Relaxed structures: SnSiO4

A uniaxial stress strained SnSiO4 along [100]. Positive strain is tensile. Indices refer to the conventional cell of the ordered crystal (Cmmm). On the tetragonal axes of the simpler crystal in which Si and Sn aren't told apart, [100] is of the type <110>. The atoms and the rest of the lattice relaxed, so that the only stress is the imposed one.

SnSiO4 (Cmmm), -1% uniaxial strain along [100], relaxed in PBE (VASP):
{"group": "Cmmm", "cell": {"a": 6.265, "b": 6.501, "c": 2.994}, "sites": [["O", "4h", 0.2193, 0, 0.5], ["O", "4i", 0, 0.3232, 0], ["Si", "2c", 0, 0.5, 0.5], ["Sn", "2a", 0, 0, 0]]}

SnSiO4 (Cmmm), -0.5% uniaxial strain along [100], relaxed in PBE (VASP):
{"group": "Cmmm", "cell": {"a": 6.296, "b": 6.504, "c": 2.986}, "sites": [["O", "4h", 0.2194, 0, 0.5], ["O", "4i", 0, 0.3233, 0], ["Si", "2c", 0, 0.5, 0.5], ["Sn", "2a", 0, 0, 0]]}

SnSiO4 (Cmmm), +0.5% uniaxial strain along [100], relaxed in PBE (VASP):
{"group": "Cmmm", "cell": {"a": 6.36, "b": 6.508, "c": 2.972}, "sites": [["O", "4h", 0.2195, 0, 0.5], ["O", "4i", 0, 0.3236, 0], ["Si", "2c", 0, 0.5, 0.5], ["Sn", "2a", 0, 0, 0]]}

SnSiO4 (Cmmm), +1% uniaxial strain along [100], relaxed in PBE (VASP):
{"group": "Cmmm", "cell": {"a": 6.391, "b": 6.51, "c": 2.965}, "sites": [["O", "4h", 0.2195, 0, 0.5], ["O", "4i", 0, 0.3238, 0], ["Si", "2c", 0, 0.5, 0.5], ["Sn", "2a", 0, 0, 0]]}

SnSiO4 (Cmmm), +1% uniaxial strain along [100], other dimensions held, relaxed in PBE (VASP):
{"group": "Cmmm", "cell": {"a": 6.391, "b": 6.506, "c": 2.979}, "sites": [["O", "4h", 0.2194, 0, 0.5], ["O", "4i", 0, 0.3238, 0], ["Si", "2c", 0, 0.5, 0.5], ["Sn", "2a", 0, 0, 0]]}
